Crystal record: NbPd (C2/m)

The starting structure is a calculated one from the Alexandria database (agm002111557).

r2SCAN: meta-GGA DFT (our DFT code), gave the structure
HSE06: hybrid DFT (our DFT code), at the r2SCAN geometry
PBEsol: plane-wave DFT (our DFT code), relaxed for itself
PET-MAD-S 1.6: machine-learned potential, relaxed for itself

Computing times, on virtual CPUs of a shared AMD EPYC server
Method | k-points | One run
r2SCAN (our DFT code) | 13×13×7 | 72 s on 1 CPU
r2SCAN (GPAW) | 13×13×7 | not given
PBEsol (our DFT code) | 13×13×7 | 48 s on 1 CPU
MS1 (VASP) | 13×13×7 | not given
r2SCAN+SOC (our DFT code) | 13×13×7 | 87 s on 2 CPUs
HSE06 (our DFT code) | 12×12×7 | 41 s on 8 CPUs
PET-MAD-S 1.6 | n/a | under 1 s on 1 CPU
One run is the wall time to compute the 4-atom cell from scratch, at fixed geometry with those k-points, plus any analysis of its bands, orbitals and charges, which differs between methods.

The Fermi velocity is from interpolated bands, which at times puts it 10 to 20% too low. HSE06 tends to make a metal's bands too wide and its moments too large, so a GGA is often nearer to measurement. The density of states is a broadened average over interpolated bands, and can be 20% or more from the value at the Fermi level itself.

The crystal is monoclinic (C2/m). Its primitive cell in POSCAR format:
NbPd
1.0
4.6235 -1.4302 -0.0034
4.6235 1.4302 -0.0034
-1.0006 0 4.9662
Nb Pd
2 2
Direct
0.1285 0.1285 0.3456
0.8715 0.8715 0.6544
0.3763 0.3763 0.1413
0.6237 0.6237 0.8587

Property | Method and value
Formation energy (eV/atom) | r2SCAN gives −0.243, PBEsol gives −0.256, PET-MAD-S 1.6 gives −0.266
Volume per atom (Å³) | r2SCAN gives 16.42, PBEsol gives 16.02, PET-MAD-S 1.6 gives 16.48
Bulk modulus (GPa) | PBEsol gives 202, PET-MAD-S 1.6 gives 178
Density of states at E_F (states/eV per atom) | r2SCAN gives 0.71, HSE06 gives 0.52, PBEsol gives 0.85
Shear modulus (GPa) | PBEsol gives 53, PET-MAD-S 1.6 gives 48
Debye temperature from elasticity (K) | PBEsol gives 302, PET-MAD-S 1.6 gives 290
Highest phonon at Γ (cm⁻¹) | PBEsol gives 215, PET-MAD-S 1.6 gives 224
Mean Fermi velocity (10⁵ m/s) | r2SCAN gives 4.3, HSE06 gives 5.3, PBEsol gives 3.9

It has no band gap in r2SCAN. It has none in HSE06 either.

At 0 K, PBEsol finds no imaginary vibration at the zone centre.